AuScO3 (C2/c)

AuScO3 was modelled from AuGaO3 (Cc; itself made from Au2O3 by substitution) by replacing Ga by Sc.

Method
The geometry is from PBE (VASP, 520 eV cutoff) under symmetry constraints. Single-point runs followed with r2SCAN (VASP). Values from the machine-learned potential SevenNet-0 follow a separate relaxation.

Computing times, on virtual CPUs of a shared server
Method | k-points | One run
PBE (VASP) | 7×7×5 | 5.8 min on 1 CPU
r2SCAN (VASP) | 7×7×5 | 6.5 min on 4 CPUs
SevenNet-0 | n/a | under 1 s on 1 CPU
One run is the wall time to compute the 10-atom cell from scratch, at fixed geometry with those k-points, plus any analysis of its bands, orbitals and charges, which differs between methods.

Structure
{"space_group": "C2/c (No. 15)", "abc_angstrom": [3.979, 10.699, 6.536], "angles": [90, 106.27, 90], "sites": [["O", "8f", 0.1028, 0.3893, 0.0594], ["O", "4e", 0, 0.1382, 0.25], ["Sc", "4e", 0, 0.5343, 0.25], ["Au", "4d", 0.25, 0.75, 0]]}

Sc has 6 O at 2.10 to 2.28 Å; Au has 4 O at 2.01 to 2.04 Å.

Properties
Property | PBE | SevenNet-0 | r2SCAN
Band gap (eV) | 1.05 | n/a | 1.32
Formation energy (eV/atom) | −1.737 | −1.760 | n/a
Volume per atom (Å³) | 13.35 | 13.26 | n/a

In PBE the gap is direct; the valence edge is mainly O p and Au d; the conduction edge is mainly Au d and O p.

Stability
At 0 K, SevenNet-0 finds almost no stiffness against one strain.